Tetragonal ZrVTe8 from first principles

This crystal was derived from ZrMoTe8 (P422; itself made from NbTe4 by substitution) by replacing Mo by V.

How was it computed?
PBEsol: plane-wave DFT (VASP), gave the structure
PET-OMat-S: machine-learned potential, relaxed for itself
r2SCAN: meta-GGA DFT (VASP), at the PBEsol geometry

Computing times, on virtual CPUs of a shared server
Method | k-points | One run
PBEsol (VASP) | 5×5×5 | 3.8 min on 2 CPUs
r2SCAN (VASP) | 5×5×5 | 6.6 min on 4 CPUs
PET-OMat-S | n/a | under 1 s on 1 CPU
One run is the wall time to compute the 10-atom cell from scratch, at fixed geometry with those k-points, plus any analysis of its bands, orbitals and charges, which differs between methods.

Bulk ZrVTe8 was computed with parallel spins. At its relaxed geometry under PBEsol, one antiparallel start ends within 15 meV per magnetic atom, so the true order is left open.

What does the calculation predict?
Formation energy (eV/atom): PBEsol gives −0.391, PET-OMat-S gives −0.387
Spin moment per atom (μB): PBEsol gives 0.07, r2SCAN gives 0.12
Volume per atom (Å³): PBEsol gives 28.51, PET-OMat-S gives 30.92
Bulk modulus (GPa): PET-OMat-S gives 28

It has no band gap in PBEsol, and the states at the Fermi level are mainly V d and Te p.

What is known of its stability?
At 0 K, PET-OMat-S finds no imaginary vibration in a supercell of 80 atoms.

Where are the atoms?
The crystal is tetragonal (P422). Its primitive cell in JSON:
{"lattice_angstrom": [[6.4315, 0.0, 0.0], [0.0, 6.4315, 0.0], [0.0, 0.0, 6.8912]], "species": ["Zr", "V", "Te", "Te", "Te", "Te", "Te", "Te", "Te", "Te"], "fractional": [[0.0, 0.0, 0.0], [0.0, 0.0, 0.5], [0.3268, 0.8545, 0.2646], [0.1455, 0.6732, 0.7354], [0.8545, 0.3268, 0.7354], [0.3268, 0.1455, 0.7354], [0.8545, 0.6732, 0.2646], [0.6732, 0.1455, 0.2646], [0.1455, 0.3268, 0.2646], [0.6732, 0.8545, 0.7354]]}